Relaxed structures: YNiCu

One point defect at a time was put into YNiCu: Ni vacancy; Y-on-Cu antisite; Y vacancy. The perfect cell has 24 atoms. Its lattice was held, and the atoms relaxed.

YNiCu (Pmma), relaxed in PBEsol:
{"group": "Pmma", "cell": {"a": 4.006, "b": 3.626, "c": 7.104}, "sites": [["Cu", "2f", 0.25, 0.5, 0.5885], ["Ni", "2f", 0.25, 0.5, 0.9193], ["Y", "2e", 0.25, 0, 0.2339]]}

A neutral Ni vacancy in YNiCu (Pmma), 24-atom cell, relaxed in PBEsol:
{"group": "Fmm2", "cell": {"a": 8.013, "b": 14.503, "c": 14.207}, "sites": [["Cu", "4a", 0, 0, 0.0443], ["Cu", "4a", 0, 0, 0.5498], ["Cu", "8b", 0.25, 0.25, 0.4554], ["Cu", "8c", 0, 0.2487, 0.544], ["Cu", "8d", 0.2492, 0, 0.4567], ["Ni", "4a", 0, 0, 0.2105], ["Ni", "8b", 0.25, 0.25, 0.2899], ["Ni", "8c", 0, 0.2495, 0.2094], ["Ni", "8d", 0.2394, 0, 0.7883], ["Y", "8c", 0, 0.1234, 0.3666], ["Y", "8c", 0, 0.1243, 0.8664], ["Y", "16e", 0.2476, 0.1254, 0.1332]]}

A neutral Ni vacancy in YNiCu (Pmma), 24-atom cell, relaxed in r2SCAN:
{"group": "Fmm2", "cell": {"a": 8.046, "b": 14.81, "c": 14.241}, "sites": [["Cu", "4a", 0, 0, 0.0446], ["Cu", "4a", 0, 0, 0.5479], ["Cu", "8b", 0.25, 0.25, 0.455], ["Cu", "8c", 0, 0.249, 0.5442], ["Cu", "8d", 0.2497, 0, 0.9571], ["Ni", "4a", 0, 0, 0.21], ["Ni", "8b", 0.25, 0.25, 0.2894], ["Ni", "8c", 0, 0.2498, 0.7098], ["Ni", "8d", 0.2433, 0, 0.7891], ["Y", "8c", 0, 0.1235, 0.3669], ["Y", "8c", 0, 0.1239, 0.8663], ["Y", "16e", 0.2478, 0.1255, 0.133]]}

A neutral Y-on-Cu antisite in YNiCu (Pmma), 24-atom cell, relaxed in PBEsol:
{"group": "Fmm2", "cell": {"a": 8.013, "b": 14.503, "c": 14.207}, "sites": [["Cu", "4a", 0, 0, 0.0449], ["Cu", "8b", 0.25, 0.25, 0.4583], ["Cu", "8c", 0, 0.221, 0.5421], ["Cu", "8d", 0.2343, 0, 0.9493], ["Ni", "4a", 0, 0, 0.2077], ["Ni", "4a", 0, 0, 0.7193], ["Ni", "8b", 0.25, 0.25, 0.2921], ["Ni", "8c", 0, 0.2335, 0.708], ["Ni", "8d", 0.2431, 0, 0.2878], ["Y", "4a", 0, 0, 0.5481], ["Y", "8c", 0, 0.1274, 0.8701], ["Y", "8c", 0, 0.1308, 0.3585], ["Y", "16e", 0.2227, 0.1323, 0.1369]]}

A neutral Y-on-Cu antisite in YNiCu (Pmma), 24-atom cell, relaxed in r2SCAN:
{"group": "Fmm2", "cell": {"a": 8.046, "b": 14.81, "c": 14.241}, "sites": [["Cu", "4a", 0, 0, 0.0455], ["Cu", "8b", 0.25, 0.25, 0.458], ["Cu", "8c", 0, 0.223, 0.5425], ["Cu", "8d", 0.2324, 0, 0.9486], ["Ni", "4a", 0, 0, 0.2079], ["Ni", "4a", 0, 0, 0.7202], ["Ni", "8b", 0.25, 0.25, 0.2917], ["Ni", "8c", 0, 0.2363, 0.7084], ["Ni", "8d", 0.2427, 0, 0.2873], ["Y", "4a", 0, 0, 0.548], ["Y", "8c", 0, 0.1277, 0.8696], ["Y", "8c", 0, 0.131, 0.3593], ["Y", "16e", 0.2244, 0.1324, 0.1369]]}

A neutral Y vacancy in YNiCu (Pmma), 24-atom cell, relaxed in PBEsol:
{"group": "Fmm2", "cell": {"a": 8.013, "b": 14.503, "c": 14.207}, "sites": [["Cu", "8c", 0, 0.1391, 0.925], ["Cu", "8c", 0, 0.1497, 0.4187], ["Cu", "16e", 0.245, 0.1448, 0.83], ["Ni", "8c", 0, 0.0942, 0.0864], ["Ni", "8c", 0, 0.1156, 0.5836], ["Ni", "16e", 0.2494, 0.1077, 0.1674], ["Y", "4a", 0, 0, 0.7524], ["Y", "8b", 0.25, 0.25, 0.0239], ["Y", "8c", 0, 0.2461, 0.2297], ["Y", "8d", 0.24, 0, 0.491]]}
